Relaxed structures: CsHgSbSe3

Biaxial strain was applied to CsHgSbSe3 in the (100) plane. Positive strain is tensile. Indices refer to the conventional cell of the ordered crystal (Cmc21). The atoms and the rest of the lattice relaxed, so that the only stress is the imposed one.

CsHgSbSe3 (Cmc21), unstable to distortion according to a learned potential, relaxed in LDA (VASP):
{"group": "Cmc2_1", "cell": {"a": 4.219, "b": 15.241, "c": 11.103}, "sites": [["Cs", "4a", 0, 0.2566, 0.2488], ["Hg", "4a", 0, 0.4487, 0.7445], ["Sb", "4a", 0, 0.004, 0.9954], ["Se", "4a", 0, 0.0596, 0.7662], ["Se", "4a", 0, 0.3716, 0.5373], ["Se", "4a", 0, 0.3756, 0.9576]]}

CsHgSbSe3 (Cmc21), -2% biaxial strain in the (100) plane, relaxed in LDA (VASP):
{"group": "Cmc2_1", "cell": {"a": 4.275, "b": 14.936, "c": 10.882}, "sites": [["Cs", "4a", 0, 0.2538, 0.2499], ["Hg", "4a", 0, 0.4523, 0.746], ["Sb", "4a", 0, 0.0046, 0.9958], ["Se", "4a", 0, 0.0631, 0.7601], ["Se", "4a", 0, 0.3697, 0.5368], ["Se", "4a", 0, 0.3749, 0.9611]]}

CsHgSbSe3 (Cmc21), -1% biaxial strain in the (100) plane, relaxed in LDA (VASP):
{"group": "Cmc2_1", "cell": {"a": 4.246, "b": 15.088, "c": 10.993}, "sites": [["Cs", "4a", 0, 0.2553, 0.2494], ["Hg", "4a", 0, 0.4503, 0.7452], ["Sb", "4a", 0, 0.0045, 0.9955], ["Se", "4a", 0, 0.0613, 0.7632], ["Se", "4a", 0, 0.3705, 0.537], ["Se", "4a", 0, 0.3753, 0.9594]]}

CsHgSbSe3 (Cmc21), +1% biaxial strain in the (100) plane, relaxed in LDA (VASP):
{"group": "Cmc2_1", "cell": {"a": 4.194, "b": 15.393, "c": 11.215}, "sites": [["Cs", "4a", 0, 0.2578, 0.2483], ["Hg", "4a", 0, 0.4473, 0.7439], ["Sb", "4a", 0, 0.0032, 0.9953], ["Se", "4a", 0, 0.0581, 0.769], ["Se", "4a", 0, 0.3729, 0.5377], ["Se", "4a", 0, 0.3758, 0.9555]]}

CsHgSbSe3 (Cmc21), +2% biaxial strain in the (100) plane, relaxed in LDA (VASP):
{"group": "Cmc2_1", "cell": {"a": 4.172, "b": 15.546, "c": 11.326}, "sites": [["Cs", "4a", 0, 0.2584, 0.248], ["Hg", "4a", 0, 0.4467, 0.7432], ["Sb", "4a", 0, 0.0024, 0.9952], ["Se", "4a", 0, 0.0571, 0.772], ["Se", "4a", 0, 0.3745, 0.5382], ["Se", "4a", 0, 0.376, 0.9531]]}

CsHgSbSe3 (Cmc21), +2% biaxial strain in the (100) plane, other dimensions held, relaxed in LDA (VASP):
{"group": "Cmc2_1", "cell": {"a": 4.219, "b": 15.546, "c": 11.326}, "sites": [["Cs", "4a", 0, 0.2576, 0.2485], ["Hg", "4a", 0, 0.4484, 0.7432], ["Sb", "4a", 0, 0.0026, 0.9948], ["Se", "4a", 0, 0.0576, 0.7717], ["Se", "4a", 0, 0.3755, 0.5386], ["Se", "4a", 0, 0.3771, 0.9529]]}
